Relaxed structures: PbCdSSe

One point defect at a time was put into PbCdSSe: Pb vacancy; Se-on-Pb antisite; O interstitial. The perfect cell has 28 atoms. Its lattice was held, and the atoms relaxed.

PbCdSSe (R3m), relaxed in rVV10:
{"group": "R3m", "cell": {"a": 4.172, "c": 23.458}, "sites": [["Cd", "3a", 0, 0, 0.1022], ["Pb", "3a", 0, 0, 0.9525], ["S", "3a", 0, 0, 0.3939], ["Se", "3a", 0, 0, 0.2173]]}

A neutral Pb vacancy in PbCdSSe (R3m), 28-atom cell, spin-polarized, relaxed in rVV10:
{"group": "R3", "cell": {"a": 11.037, "c": 23.458}, "sites": [["Cd", "3a", 0, 0, 0.9158], ["Cd", "9b", 0.0449, 0.8067, 0.5662], ["Cd", "9b", 0.142, 0.4309, 0.8893], ["Pb", "9b", 0.0576, 0.8157, 0.722], ["Pb", "9b", 0.1413, 0.4146, 0.0456], ["S", "3a", 0, 0, 0.6066], ["S", "9b", 0.0433, 0.8104, 0.272], ["S", "9b", 0.1314, 0.4209, 0.6053], ["Se", "3a", 0, 0, 0.7919], ["Se", "9b", 0.0546, 0.8161, 0.4486], ["Se", "9b", 0.1728, 0.4691, 0.7765]]}

A neutral Se-on-Pb antisite in PbCdSSe (R3m), 28-atom cell, relaxed in rVV10:
{"group": "R3", "cell": {"a": 11.037, "c": 23.458}, "sites": [["Cd", "3a", 0, 0, 0.9106], ["Cd", "9b", 0.048, 0.8095, 0.5596], ["Cd", "9b", 0.1384, 0.4235, 0.8969], ["Pb", "9b", 0.043, 0.8136, 0.7099], ["Pb", "9b", 0.1463, 0.4247, 0.0418], ["S", "3a", 0, 0, 0.6024], ["S", "9b", 0.0475, 0.8093, 0.2693], ["S", "9b", 0.1415, 0.4212, 0.6075], ["Se", "3a", 0, 0, 0.1026], ["Se", "3a", 0, 0, 0.7857], ["Se", "9b", 0.0529, 0.8138, 0.4447], ["Se", "9b", 0.1308, 0.4111, 0.7824]]}

A neutral O interstitial in PbCdSSe (R3m), 28-atom cell, relaxed in rVV10:
29
Lattice="4.1717 4.817 7.8193 2.0858 -6.0213 7.8193 6.2575 -1.2043 -7.8193" pbc="T T T"
Pb 6.247 -1.214 -6.693
Cd 8.622 -0.163 -2.462
Cd 3.935 -0.088 -2.472
Cd 6.292 -3.595 -2.402
S 8.381 -2.47 -1.374
S 4.192 -2.414 -1.427
O 7.088 0.727 -1.02
Pb 8.393 -0.002 1.044
Pb 6.24 -3.609 1.127
Pb 4.125 0.019 1.094
Se 6.277 1.204 2.632
Se 6.245 -6.028 2.702
Se 4.183 -2.406 2.736
Se 8.343 -2.438 2.696
Se 2.053 1.236 2.736
Se 10.475 1.229 2.744
Cd 8.253 -2.186 5.333
Cd 6.294 1.248 5.331
Cd 4.172 -2.468 5.404
S 4.056 -4.835 6.442
S 10.368 -1.196 6.399
S 6.163 -1.113 6.403
S 4.252 2.438 6.386
S 7.755 -4.5 6.512
Pb 4.179 -2.394 8.915
Pb 8.3 -2.375 8.881
Pb 6.269 1.232 8.925
Se 6.242 -1.181 10.531
Cd 6.16 -1.196 13.215
